Computed properties of NbCu2 (P63/mmc)

The starting structure is that of TaCo2 (P6_3/mmc), with Co replaced by Cu and Ta replaced by Nb.

The geometry is from r2SCAN (our DFT code, 500 eV cutoff) under symmetry constraints. Single-point runs followed with the hybrid HSE06 (our DFT code). Values from PBEsol (our DFT code) and the machine-learned potential PET-MAD-S 1.6 follow a separate relaxation.

Computing times, on virtual CPUs of a shared AMD EPYC server
Method | k-points | One run
r2SCAN (our DFT code) | 8×8×4 | 54 s on 1 CPU
r2SCAN (GPAW) | 8×8×4 | not given
PBEsol (our DFT code) | 8×8×4 | 33 s on 1 CPU
r2SCAN+SOC (our DFT code) | 8×8×4 | 68 s on 2 CPUs
HSE06 (our DFT code) | 8×8×4 | 84 s on 8 CPUs
PET-MAD-S 1.6 | n/a | under 1 s on 1 CPU
PBEsol+DMFT (w2dynamics) | 8×8×4 | not given
One run is the wall time to compute the 12-atom cell from scratch, at fixed geometry with those k-points, plus any analysis of its bands, orbitals and charges, which differs between methods. DMFT's k-points and times are for primitive cells, which can have fewer atoms, and one run covers its bands and all the iterations of its loop.

HSE06 tends to make a metal's bands too wide and its moments too large, so a GGA is often nearer to measurement. The density of states is a broadened average over interpolated bands, and can be 20% or more from the value at the Fermi level itself.

Formation energy (eV/atom): r2SCAN gives 0.072, PBEsol gives 0.064, PET-MAD-S 1.6 gives 0.039
Volume per atom (Å³): r2SCAN gives 13.55, PBEsol gives 13.30, PET-MAD-S 1.6 gives 13.61
Bulk modulus (GPa): PBEsol gives 187, PET-MAD-S 1.6 gives 187
Density of states within 0.4 eV of E_F (states/eV per atom): r2SCAN gives 1.05, HSE06 gives 0.84, PBEsol gives 1.08
Shear modulus (GPa): PBEsol gives 79, PET-MAD-S 1.6 gives 74
Debye temperature from elasticity (K): PBEsol gives 414, PET-MAD-S 1.6 gives 402
Highest phonon at Γ (cm⁻¹): PBEsol gives 348, PET-MAD-S 1.6 gives 331

It has no band gap in r2SCAN. It has none in HSE06 either. Dynamical mean-field theory (PBEsol+DMFT in w2dynamics; U = 3 eV and J = 0.48 eV on Nb d) describes the paramagnet at 600 K. Such results depend on U and J. The paramagnet is a Fermi liquid. It has a mass enhancement of 1.2 and no large unscreened d moment.

At 0 K, PBEsol finds no imaginary vibration at the zone centre. In r2SCAN it is unstable against its elements.

{"space_group": "P63/mmc (No. 194)", "abc_angstrom": [4.857, 4.857, 7.958], "angles": [90, 90, 120], "sites": [["Cu", "6h", 0.3374, 0.1687, 0.25], ["Cu", "2a", 0, 0, 0], ["Nb", "4f", 0.3333, 0.6667, 0.0535]]}